Relaxed structures: Mn2OSe

In Mn2OSe, every Mn atom was replaced by Cr, Fe or Cd. Each began in the structure of Mn2OSe, and the atoms and the lattice relaxed within its symmetry.

Cd2OSe (R-3m), unstable to distortion according to a learned potential, relaxed in PBEsol (Quantum ESPRESSO):
{"group": "R-3m", "cell": {"a": 3.656, "c": 18.001}, "sites": [["Cd", "6c", 0, 0, 0.2648], ["O", "3a", 0, 0, 0], ["Se", "3b", 0, 0, 0.5]]}

Cr2OSe (R-3m), held on the lattice of Mn2OSe, spin-polarized, relaxed in PBEsol (Quantum ESPRESSO):
{"group": "R-3m", "cell": {"a": 3.298, "c": 16.84}, "sites": [["Cr", "6c", 0, 0, 0.2638], ["O", "3a", 0, 0, 0], ["Se", "3b", 0, 0, 0.5]]}
